Relaxed structures: Al5Ga3N8

Biaxial strain was applied to Al5Ga3N8 in the (100) plane. Positive strain is tensile. The atoms and the rest of the lattice relaxed, so that the only stress is the imposed one.

Al5Ga3N8 (P-4), -1.2% biaxial strain in the (100) plane, relaxed in PBE (VASP):
{"group": "P2", "cell": {"a": 4.402, "b": 8.806, "c": 4.51, "beta": 90.0}, "sites": [["Al", "1a", 0, 0.5001, 0], ["Al", "1a", 0, 0.9999, 0], ["Al", "1b", 0, 0.7477, 0.5], ["Al", "1c", 0.5, 0.2523, 0], ["Al", "1d", 0.5, 0.4999, 0.5], ["Ga", "1b", 0, 0.2524, 0.5], ["Ga", "1c", 0.5, 0.7475, 0], ["Ga", "1d", 0.5, 0, 0.5], ["N", "2e", 0.2365, 0.8739, 0.7496], ["N", "2e", 0.2433, 0.6208, 0.2574], ["N", "2e", 0.2504, 0.1261, 0.2371], ["N", "2e", 0.2577, 0.3792, 0.7565]]}

Al5Ga3N8 (P-4), -2.4% biaxial strain in the (100) plane, relaxed in PBE (VASP):
{"group": "P2", "cell": {"a": 4.348, "b": 8.699, "c": 4.562, "beta": 90.0}, "sites": [["Al", "1a", 0, 0.5002, 0], ["Al", "1a", 0, 0.9999, 0], ["Al", "1b", 0, 0.7477, 0.5], ["Al", "1c", 0.5, 0.2524, 0], ["Al", "1d", 0.5, 0.4998, 0.5], ["Ga", "1b", 0, 0.2525, 0.5], ["Ga", "1c", 0.5, 0.7474, 0], ["Ga", "1d", 0.5, 0, 0.5], ["N", "2e", 0.2363, 0.8739, 0.7496], ["N", "2e", 0.2432, 0.6207, 0.2572], ["N", "2e", 0.2504, 0.1261, 0.2375], ["N", "2e", 0.2578, 0.3793, 0.7563]]}

Al5Ga3N8 (P-4), -3.6% biaxial strain in the (100) plane, relaxed in PBE (VASP):
{"group": "P2", "cell": {"a": 4.295, "b": 8.592, "c": 4.612, "beta": 90.0}, "sites": [["Al", "1a", 0, 0.5003, 0], ["Al", "1a", 0, 0.9998, 0], ["Al", "1b", 0, 0.7477, 0.5], ["Al", "1c", 0.5, 0.2525, 0], ["Al", "1d", 0.5, 0.4998, 0.5], ["Ga", "1b", 0, 0.2525, 0.5], ["Ga", "1c", 0.5, 0.7474, 0], ["Ga", "1d", 0.5, 0.0001, 0.5], ["N", "2e", 0.2361, 0.8739, 0.7496], ["N", "2e", 0.2431, 0.6207, 0.2571], ["N", "2e", 0.2504, 0.1261, 0.2378], ["N", "2e", 0.2579, 0.3793, 0.7562]]}

Al5Ga3N8 (P-4), -3.6% biaxial strain in the (100) plane, other dimensions held, relaxed in PBE (VASP):
{"group": "P2", "cell": {"a": 4.295, "b": 8.592, "c": 4.455, "beta": 90.0}, "sites": [["Al", "1a", 0, 0.0001, 0], ["Al", "1a", 0, 0.4999, 0], ["Al", "1b", 0, 0.2524, 0.5], ["Al", "1c", 0.5, 0.7476, 0], ["Al", "1d", 0.5, 0.5001, 0.5], ["Ga", "1b", 0, 0.7474, 0.5], ["Ga", "1c", 0.5, 0.2526, 0], ["Ga", "1d", 0.5, 0, 0.5], ["N", "2e", 0.2364, 0.1261, 0.2504], ["N", "2e", 0.2432, 0.3792, 0.7428], ["N", "2e", 0.2504, 0.8739, 0.7626], ["N", "2e", 0.2577, 0.6207, 0.2436]]}
